Relaxed structures: MgFeCr4O8

A uniaxial stress strained MgFeCr4O8 along [100]. Positive strain is tensile. Indices refer to the conventional cell of the ordered crystal (Imm2). On the cubic axes of the simpler crystal in which Mg and Fe aren't told apart, [100] is of the type <110>. The atoms and the rest of the lattice relaxed, so that the only stress is the imposed one.

MgFeCr4O8 (Imm2), -1.5% uniaxial strain along [100], spin-polarized, relaxed in PBE (VASP):
{"group": "Imm2", "cell": {"a": 5.881, "b": 5.993, "c": 8.343}, "sites": [["Cr", "4c", 0.2498, 0, 0.625], ["Cr", "4d", 0, 0.2511, 0.3744], ["Fe", "2b", 0, 0.5, 0.7462], ["Mg", "2a", 0, 0, 0.0019], ["O", "4c", 0.2264, 0.5, 0.3656], ["O", "4c", 0.2273, 0, 0.3851], ["O", "4d", 0, 0.2255, 0.6164], ["O", "4d", 0, 0.274, 0.1344]]}

MgFeCr4O8 (Imm2), -0.75% uniaxial strain along [100], spin-polarized, relaxed in PBE (VASP):
{"group": "Imm2", "cell": {"a": 5.926, "b": 5.99, "c": 8.305}, "sites": [["Cr", "4c", 0.2499, 0, 0.625], ["Cr", "4d", 0, 0.2511, 0.3745], ["Fe", "2b", 0, 0.5, 0.747], ["Mg", "2a", 0, 0, 0.001], ["O", "4c", 0.2253, 0.5, 0.3665], ["O", "4c", 0.2262, 0, 0.3841], ["O", "4d", 0, 0.2244, 0.6174], ["O", "4d", 0, 0.2749, 0.1335]]}

MgFeCr4O8 (Imm2), +0.75% uniaxial strain along [100], spin-polarized, relaxed in PBE (VASP):
{"group": "Imm2", "cell": {"a": 5.983, "b": 6.016, "c": 8.23}, "sites": [["Cr", "4c", 0.2489, 0.5, 0.8746], ["Cr", "4d", 0, 0.2501, 0.6249], ["Fe", "2b", 0, 0.5, 0.2489], ["Mg", "2a", 0, 0, 0.9991], ["O", "4c", 0.2223, 0, 0.6195], ["O", "4c", 0.2234, 0.5, 0.6317], ["O", "4d", 0, 0.224, 0.3822], ["O", "4d", 0, 0.2768, 0.8681]]}

MgFeCr4O8 (Imm2), +1.5% uniaxial strain along [100], spin-polarized, relaxed in PBE (VASP):
{"group": "Imm2", "cell": {"a": 5.98, "b": 6.06, "c": 8.19}, "sites": [["Cr", "4c", 0.2489, 0.5, 0.8746], ["Cr", "4d", 0, 0.2502, 0.6249], ["Fe", "2b", 0, 0.5, 0.2498], ["Mg", "2a", 0, 0, 0.9981], ["O", "4c", 0.2212, 0, 0.6206], ["O", "4c", 0.2225, 0.5, 0.6307], ["O", "4d", 0, 0.223, 0.3812], ["O", "4d", 0, 0.2779, 0.869]]}

MgFeCr4O8 (Imm2), +1.5% uniaxial strain along [100], other dimensions held, spin-polarized, relaxed in PBE (VASP):
{"group": "Imm2", "cell": {"a": 5.987, "b": 6.06, "c": 8.267}, "sites": [["Cr", "4c", 0.2489, 0.5, 0.8746], ["Cr", "4d", 0, 0.2501, 0.6249], ["Fe", "2b", 0, 0.5, 0.2496], ["Mg", "2a", 0, 0, 0.9984], ["O", "4c", 0.2221, 0, 0.6192], ["O", "4c", 0.2231, 0.5, 0.632], ["O", "4d", 0, 0.2237, 0.3826], ["O", "4d", 0, 0.2772, 0.8677]]}
